Relaxed structures: Fe3Ga

In Fe3Ga, one Fe atom in 24 (next to 4 Fe and 4 Ga) was replaced by Ti, V or W. All runs used one cell of 32 atoms, in which the atoms and the lattice relaxed.

Ti substituting for Fe (next to 4 Fe and 4 Ga) in Fe3Ga (Fm-3m), 1 in 24, spin-polarized, relaxed in PBEsol:
{"group": "F-43m", "cell": {"a": 11.376}, "sites": [["Fe", "4b", 0, 0, 0.5], ["Fe", "4c", 0.25, 0.25, 0.25], ["Fe", "4d", 0.25, 0.25, 0.75], ["Fe", "16e", 0.1247, 0.1247, 0.6247], ["Fe", "16e", 0.1268, 0.1268, 0.1268], ["Fe", "24f", 0, 0, 0.2486], ["Fe", "24g", 0.0013, 0.25, 0.25], ["Ga", "16e", 0.1243, 0.1243, 0.3757], ["Ga", "16e", 0.1299, 0.1299, 0.8701], ["Ti", "4a", 0, 0, 0]]}

Ti substituting for Fe (next to 4 Fe and 4 Ga) in Fe3Ga (Fm-3m), 1 in 24, spin-polarized, relaxed in r2SCAN (doubtful):
{"group": "F-43m", "cell": {"a": 11.646}, "sites": [["Fe", "4b", 0, 0, 0.5], ["Fe", "4c", 0.25, 0.25, 0.25], ["Fe", "4d", 0.25, 0.25, 0.75], ["Fe", "16e", 0.1253, 0.1253, 0.6253], ["Fe", "16e", 0.1277, 0.1277, 0.1277], ["Fe", "24f", 0, 0, 0.2486], ["Fe", "24g", 0.0018, 0.25, 0.25], ["Ga", "16e", 0.1235, 0.1235, 0.3765], ["Ga", "16e", 0.1302, 0.1302, 0.8698], ["Ti", "4a", 0, 0, 0]]}

V substituting for Fe (next to 4 Fe and 4 Ga) in Fe3Ga (Fm-3m), 1 in 24, spin-polarized, relaxed in PBEsol (doubtful):
{"group": "F-43m", "cell": {"a": 11.352}, "sites": [["Fe", "4b", 0, 0, 0.5], ["Fe", "4c", 0.25, 0.25, 0.25], ["Fe", "4d", 0.25, 0.25, 0.75], ["Fe", "16e", 0.1247, 0.1247, 0.6247], ["Fe", "16e", 0.1247, 0.1247, 0.1247], ["Fe", "24f", 0, 0, 0.2489], ["Fe", "24g", 0.0018, 0.25, 0.25], ["Ga", "16e", 0.1244, 0.1244, 0.3756], ["Ga", "16e", 0.1286, 0.1286, 0.8714], ["V", "4a", 0, 0, 0]]}

V substituting for Fe (next to 4 Fe and 4 Ga) in Fe3Ga (Fm-3m), 1 in 24, spin-polarized, relaxed in r2SCAN (doubtful):
{"group": "F-43m", "cell": {"a": 11.623}, "sites": [["Fe", "4b", 0, 0, 0.5], ["Fe", "4c", 0.25, 0.25, 0.25], ["Fe", "4d", 0.25, 0.25, 0.75], ["Fe", "16e", 0.1252, 0.1252, 0.6252], ["Fe", "16e", 0.1255, 0.1255, 0.1255], ["Fe", "24f", 0, 0, 0.2489], ["Fe", "24g", 0.0032, 0.25, 0.25], ["Ga", "16e", 0.1241, 0.1241, 0.3759], ["Ga", "16e", 0.129, 0.129, 0.871], ["V", "4a", 0, 0, 0]]}

W substituting for Fe (next to 4 Fe and 4 Ga) in Fe3Ga (Fm-3m), 1 in 24, spin-polarized, relaxed in PBEsol:
{"group": "F-43m", "cell": {"a": 11.392}, "sites": [["Fe", "4b", 0, 0, 0.5], ["Fe", "4c", 0.25, 0.25, 0.25], ["Fe", "4d", 0.25, 0.25, 0.75], ["Fe", "16e", 0.1245, 0.1245, 0.6245], ["Fe", "16e", 0.1269, 0.1269, 0.1269], ["Fe", "24f", 0, 0, 0.248], ["Fe", "24g", 0.0025, 0.25, 0.25], ["Ga", "16e", 0.1241, 0.1241, 0.3759], ["Ga", "16e", 0.1308, 0.1308, 0.8692], ["W", "4a", 0, 0, 0]]}

W substituting for Fe (next to 4 Fe and 4 Ga) in Fe3Ga (Fm-3m), 1 in 24, spin-polarized, relaxed in r2SCAN (doubtful):
{"group": "F-43m", "cell": {"a": 11.643}, "sites": [["Fe", "4b", 0, 0, 0.5], ["Fe", "4c", 0.25, 0.25, 0.25], ["Fe", "4d", 0.25, 0.25, 0.75], ["Fe", "16e", 0.1255, 0.1255, 0.6255], ["Fe", "16e", 0.1275, 0.1275, 0.1275], ["Fe", "24f", 0, 0, 0.2475], ["Fe", "24g", 0.0035, 0.25, 0.25], ["Ga", "16e", 0.1237, 0.1237, 0.3763], ["Ga", "16e", 0.1304, 0.1304, 0.8696], ["W", "4a", 0, 0, 0]]}
